Relaxed structures: Ga2AsSb

In Ga2AsSb, one Ga atom in 16 (next to 1 As and 3 Sb) was replaced by Al or Zn. All runs used one cell of 32 atoms, in which the atoms and the lattice relaxed.

Ga2AsSb (Pmn21), relaxed in r2SCAN+D4:
{"group": "Pmn2_1", "cell": {"a": 4.155, "b": 8.319, "c": 5.861}, "sites": [["As", "2a", 0, 0.6158, 0.2492], ["Ga", "2a", 0, 0.3871, 0.9834], ["Ga", "2a", 0, 0.8603, 0.0176], ["Sb", "2a", 0, 0.1313, 0.2497]]}

Ga2AsSb (Pmn21), relaxed in HSE06:
{"group": "Pmn2_1", "cell": {"a": 4.181, "b": 8.37, "c": 5.9}, "sites": [["As", "2a", 0, 0.6162, 0.2492], ["Ga", "2a", 0, 0.387, 0.9839], ["Ga", "2a", 0, 0.8608, 0.0171], ["Sb", "2a", 0, 0.1312, 0.2498]]}

Ga2AsSb (Pmn21), relaxed in HSEsol:
{"group": "Pmn2_1", "cell": {"a": 4.139, "b": 8.287, "c": 5.841}, "sites": [["As", "2a", 0, 0.616, 0.2493], ["Ga", "2a", 0, 0.387, 0.9836], ["Ga", "2a", 0, 0.8607, 0.0175], ["Sb", "2a", 0, 0.1313, 0.2497]]}

Al substituting for Ga (next to 1 As and 3 Sb) in Ga2AsSb (Pmn21), 1 in 16, relaxed in r2SCAN:
32
Lattice="-8.3515 -0.0005 -5.8889 8.3515 -0.0005 -5.8889 0 -8.3593 -5.8897" pbc="T T T"
Sb -2.09 -7.262 -13.253
Sb 2.088 -7.265 -13.252
Ga -0.003 -3.239 -11.87
Ga -4.175 -7.189 -11.674
Ga -0.003 -7.192 -11.68
Ga 4.179 -7.192 -11.68
As -0.001 -5.151 -10.31
As 4.177 -5.151 -10.31
As -4.175 -5.147 -10.311
Sb 0.001 -1.097 -10.306
Ga -6.264 -5.128 -8.93
Ga -2.088 -5.124 -8.93
Ga 2.088 -5.119 -8.928
Ga 6.264 -5.124 -8.93
Ga -2.087 -1.166 -8.735
Ga 2.088 -1.167 -8.731
Sb -2.086 -7.261 -7.364
Sb 2.088 -7.254 -7.358
As -6.264 -3.221 -7.357
As -2.089 -3.211 -7.37
As 2.088 -3.208 -7.367
As 6.265 -3.211 -7.37
Ga -4.172 -3.239 -5.981
Ga -0.003 -3.236 -5.989
Ga 4.179 -3.236 -5.989
Ga -0.001 -7.189 -5.785
As -0.001 -5.147 -4.422
Sb -4.177 -1.096 -4.417
Sb -0.003 -1.098 -4.425
Sb 4.178 -1.098 -4.425
Ga -2.089 -1.166 -2.846
Al 2.088 -1.179 -2.831

Al substituting for Ga (next to 1 As and 3 Sb) in Ga2AsSb (Pmn21), 1 in 16, relaxed in PBEsol:
32
Lattice="-8.3249 -0.0006 -5.8812 8.3249 -0.0006 -5.8812 0 -8.3435 -5.8821" pbc="T T T"
Sb 2.081 -7.252 -13.238
Sb -2.083 -7.249 -13.239
Ga -0.004 -3.233 -11.855
Ga -4.161 -7.175 -11.654
Ga -0.002 -7.177 -11.662
Ga 4.165 -7.177 -11.662
As -4.161 -5.136 -10.296
As -0.001 -5.14 -10.295
As 4.164 -5.14 -10.295
Sb 0.002 -1.095 -10.295
Ga -6.244 -5.119 -8.921
Ga -2.082 -5.114 -8.919
Ga 2.081 -5.109 -8.919
Ga 6.244 -5.114 -8.919
Ga -2.081 -1.165 -8.72
Ga 2.081 -1.166 -8.716
Sb -2.079 -7.248 -7.358
Sb 2.081 -7.238 -7.35
As -2.082 -3.206 -7.359
As 2.081 -3.204 -7.357
As 6.245 -3.206 -7.359
As -6.244 -3.221 -7.344
Ga -4.158 -3.233 -5.974
Ga -0.003 -3.231 -5.983
Ga 4.166 -3.231 -5.983
Ga -0.001 -7.175 -5.773
As -0.001 -5.135 -4.415
Sb -4.164 -1.094 -4.414
Sb -0.003 -1.096 -4.423
Sb 4.166 -1.096 -4.423
Ga -2.082 -1.164 -2.839
Al 2.081 -1.177 -2.822

Al substituting for Ga (next to 1 As and 3 Sb) in Ga2AsSb (Pmn21), 1 in 16, relaxed in r2SCAN+D4:
32
Lattice="-8.3149 -0.0005 -5.864 8.3149 -0.0005 -5.864 0 -8.3244 -5.8648" pbc="T T T"
Sb -2.081 -7.231 -13.198
Sb 2.079 -7.234 -13.197
Ga -0.004 -3.226 -11.821
Ga -4.157 -7.158 -11.623
Ga -0.003 -7.161 -11.629
Ga 4.16 -7.161 -11.629
As -4.156 -5.124 -10.266
As -0.001 -5.129 -10.265
As 4.158 -5.129 -10.265
Sb 0.001 -1.093 -10.263
Ga -6.236 -5.107 -8.894
Ga -2.079 -5.102 -8.894
Ga 2.079 -5.098 -8.892
Ga 6.237 -5.102 -8.894
Ga -2.078 -1.162 -8.696
Ga 2.079 -1.163 -8.693
Sb -2.077 -7.231 -7.334
Sb 2.079 -7.223 -7.328
As -6.236 -3.21 -7.325
As -2.08 -3.199 -7.338
As 2.079 -3.196 -7.335
As 6.238 -3.199 -7.338
Ga -4.154 -3.225 -5.957
Ga -0.003 -3.223 -5.965
Ga 4.161 -3.223 -5.965
Ga -0.001 -7.158 -5.759
As -0.001 -5.124 -4.402
Sb -4.159 -1.092 -4.399
Sb -0.003 -1.093 -4.407
Sb 4.16 -1.093 -4.407
Ga -2.079 -1.162 -2.832
Al 2.079 -1.175 -2.817

Al substituting for Ga (next to 1 As and 3 Sb) in Ga2AsSb (Pmn21), 1 in 16, relaxed in HSE06:
32
Lattice="-8.3645 -0.0006 -5.9012 8.3645 -0.0006 -5.9012 0 -8.3734 -5.9021" pbc="T T T"
Sb -2.093 -7.275 -13.281
Sb 2.091 -7.277 -13.28
Ga -0.003 -3.243 -11.894
Ga -4.182 -7.205 -11.701
Ga -0.002 -7.208 -11.705
Ga 4.184 -7.208 -11.705
As -4.181 -5.159 -10.332
As -0.001 -5.162 -10.331
As 4.183 -5.162 -10.331
Sb 0.001 -1.099 -10.328
Ga -6.273 -5.137 -8.948
Ga -2.091 -5.134 -8.947
Ga 2.091 -5.13 -8.946
Ga 6.274 -5.134 -8.947
Ga -2.091 -1.165 -8.754
Ga 2.091 -1.166 -8.751
Sb -2.09 -7.274 -7.379
Sb 2.091 -7.269 -7.376
As -6.273 -3.221 -7.375
As -2.092 -3.214 -7.384
As 2.091 -3.212 -7.382
As 6.274 -3.214 -7.384
Ga -4.179 -3.242 -5.993
Ga -0.002 -3.241 -6
Ga 4.185 -3.241 -6
Ga 0 -7.205 -5.799
As -0.001 -5.158 -4.431
Sb -4.183 -1.098 -4.427
Sb 0 -1.1 -4.432
Sb 4.183 -1.1 -4.432
Ga -2.091 -1.165 -2.853
Al 2.091 -1.176 -2.84

Al substituting for Ga (next to 1 As and 3 Sb) in Ga2AsSb (Pmn21), 1 in 16, relaxed in HSEsol:
32
Lattice="-8.2814 -0.0006 -5.8441 8.2814 -0.0006 -5.8441 0 -8.2922 -5.8449" pbc="T T T"
Sb -2.072 -7.203 -13.153
Sb 2.07 -7.206 -13.153
Ga -0.004 -3.213 -11.78
Ga -4.14 -7.134 -11.584
Ga -0.003 -7.136 -11.591
Ga 4.143 -7.136 -11.591
As -4.139 -5.106 -10.231
As -0.001 -5.111 -10.23
As 4.142 -5.111 -10.23
Sb 0.002 -1.089 -10.229
Ga -6.211 -5.088 -8.863
Ga -2.071 -5.083 -8.862
Ga 2.07 -5.078 -8.862
Ga 6.211 -5.083 -8.862
Ga -2.069 -1.155 -8.667
Ga 2.07 -1.155 -8.664
Sb -2.068 -7.202 -7.309
Sb 2.07 -7.193 -7.302
As -6.211 -3.198 -7.298
As -2.072 -3.185 -7.312
As 2.07 -3.182 -7.31
As 6.212 -3.185 -7.312
Ga -4.137 -3.212 -5.936
Ga -0.003 -3.21 -5.945
Ga 4.144 -3.21 -5.945
Ga -0.001 -7.134 -5.74
As -0.001 -5.106 -4.387
Sb -4.142 -1.088 -4.385
Sb -0.004 -1.09 -4.394
Sb 4.145 -1.09 -4.394
Ga -2.071 -1.154 -2.823
Al 2.07 -1.166 -2.809

Zn substituting for Ga (next to 1 As and 3 Sb) in Ga2AsSb (Pmn21), 1 in 16, relaxed in r2SCAN:
32
Lattice="-8.3097 0.0012 -5.8853 8.3097 0.0012 -5.8853 0 -8.359 -5.8836" pbc="T T T"
Sb -2.085 -7.264 -13.251
Sb 2.077 -7.264 -13.244
Ga 0.021 -3.249 -11.873
Ga -4.176 -7.176 -11.667
Ga -0.008 -7.211 -11.651
Ga 4.163 -7.211 -11.651
As -0.001 -5.157 -10.3
As 4.156 -5.157 -10.3
As -4.157 -5.136 -10.305
Sb 0.003 -1.093 -10.317
Ga -6.232 -5.114 -8.906
Ga -2.08 -5.122 -8.924
Ga 2.077 -5.132 -8.9
Ga 6.235 -5.122 -8.924
Ga -2.094 -1.164 -8.742
Ga 2.077 -1.163 -8.717
Sb -2.07 -7.265 -7.365
Sb 2.077 -7.289 -7.386
As -6.232 -3.205 -7.367
As -2.087 -3.203 -7.368
As 2.077 -3.202 -7.36
As 6.242 -3.203 -7.368
Ga -4.176 -3.25 -5.988
Ga -0.01 -3.209 -5.978
Ga 4.165 -3.209 -5.978
Ga 0.021 -7.178 -5.781
As 0.002 -5.137 -4.42
Sb -4.158 -1.094 -4.432
Sb 0.043 -1.093 -4.405
Sb 4.112 -1.093 -4.405
Ga -2.061 -1.165 -2.857
Zn 2.077 -1.182 -2.796

Zn substituting for Ga (next to 1 As and 3 Sb) in Ga2AsSb (Pmn21), 1 in 16, relaxed in PBEsol:
32
Lattice="-8.2859 0.0014 -5.8666 8.2859 0.0014 -5.8666 0 -8.3351 -5.8646" pbc="T T T"
Sb -2.079 -7.244 -13.209
Sb 2.071 -7.242 -13.202
Ga 0.021 -3.239 -11.836
Ga -4.166 -7.155 -11.63
Ga -0.009 -7.191 -11.613
Ga 4.152 -7.191 -11.613
As -4.145 -5.12 -10.271
As -0.001 -5.141 -10.265
As 4.144 -5.141 -10.265
Sb 0.003 -1.089 -10.287
Ga -6.214 -5.1 -8.879
Ga -2.074 -5.108 -8.895
Ga 2.071 -5.118 -8.873
Ga 6.217 -5.108 -8.895
Ga -2.089 -1.16 -8.717
Ga 2.071 -1.16 -8.689
Sb 2.071 -7.273 -7.369
Sb -2.064 -7.246 -7.343
As -6.214 -3.192 -7.345
As -2.081 -3.193 -7.343
As 2.071 -3.194 -7.334
As 6.224 -3.193 -7.343
Ga -4.164 -3.24 -5.969
Ga -0.011 -3.198 -5.959
Ga 4.154 -3.198 -5.959
Ga 0.023 -7.157 -5.764
As 0.002 -5.121 -4.404
Sb -4.146 -1.09 -4.42
Sb 0.051 -1.09 -4.387
Sb 4.092 -1.09 -4.387
Ga -2.054 -1.161 -2.85
Zn 2.071 -1.18 -2.784

Zn substituting for Ga (next to 1 As and 3 Sb) in Ga2AsSb (Pmn21), 1 in 16, relaxed in r2SCAN+D4:
32
Lattice="-8.2722 0.0011 -5.8602 8.2722 0.0011 -5.8602 0 -8.3236 -5.8586" pbc="T T T"
Sb -2.075 -7.234 -13.195
Sb 2.068 -7.233 -13.189
Ga 0.02 -3.235 -11.823
Ga -0.008 -7.179 -11.6
Ga 4.144 -7.179 -11.6
Ga -4.158 -7.145 -11.616
As -4.138 -5.113 -10.261
As -0.001 -5.134 -10.256
As 4.137 -5.134 -10.256
Sb 0.003 -1.088 -10.274
Ga -6.204 -5.092 -8.87
Ga -2.071 -5.1 -8.886
Ga 2.068 -5.11 -8.864
Ga 6.207 -5.1 -8.886
Ga -2.085 -1.159 -8.704
Ga 2.068 -1.159 -8.678
Sb 2.068 -7.258 -7.356
Sb -2.061 -7.235 -7.335
As -6.204 -3.193 -7.334
As -2.078 -3.191 -7.336
As 2.068 -3.19 -7.328
As 6.214 -3.191 -7.336
Ga -4.156 -3.236 -5.963
Ga -0.01 -3.195 -5.954
Ga 4.146 -3.195 -5.954
Ga 0.021 -7.147 -5.756
As 0.002 -5.114 -4.401
Sb -4.139 -1.09 -4.414
Sb 0.045 -1.089 -4.387
Sb 4.091 -1.089 -4.387
Ga -2.051 -1.161 -2.844
Zn 2.068 -1.178 -2.782

Zn substituting for Ga (next to 1 As and 3 Sb) in Ga2AsSb (Pmn21), 1 in 16, relaxed in HSE06:
32
Lattice="-8.2665 0.001 -5.9387 8.2665 0.001 -5.9387 0 -8.3827 -5.9372" pbc="T T T"
Sb -2.078 -7.282 -13.378
Sb 2.067 -7.281 -13.376
Ga 0.021 -3.264 -11.975
Ga -4.156 -7.192 -11.76
Ga -0.009 -7.228 -11.754
Ga 4.142 -7.228 -11.754
As -0.001 -5.17 -10.395
As 4.135 -5.17 -10.395
As -4.135 -5.146 -10.4
Sb -0.002 -1.096 -10.419
Ga -6.2 -5.125 -8.987
Ga -2.07 -5.136 -9.005
Ga 2.067 -5.146 -8.981
Ga 6.203 -5.136 -9.005
Ga -2.091 -1.168 -8.805
Ga 2.067 -1.166 -8.786
Sb 2.067 -7.3 -7.454
Sb -2.055 -7.283 -7.44
As -6.2 -3.227 -7.426
As -2.078 -3.219 -7.438
As 2.067 -3.215 -7.434
As 6.212 -3.219 -7.438
Ga -4.154 -3.265 -6.036
Ga -0.011 -3.222 -6.037
Ga 4.144 -3.222 -6.037
Ga 0.023 -7.193 -5.821
As 0.002 -5.147 -4.461
Sb -4.131 -1.097 -4.48
Sb 0.042 -1.097 -4.469
Sb 4.091 -1.097 -4.469
Ga -2.042 -1.169 -2.867
Zn 2.067 -1.187 -2.8
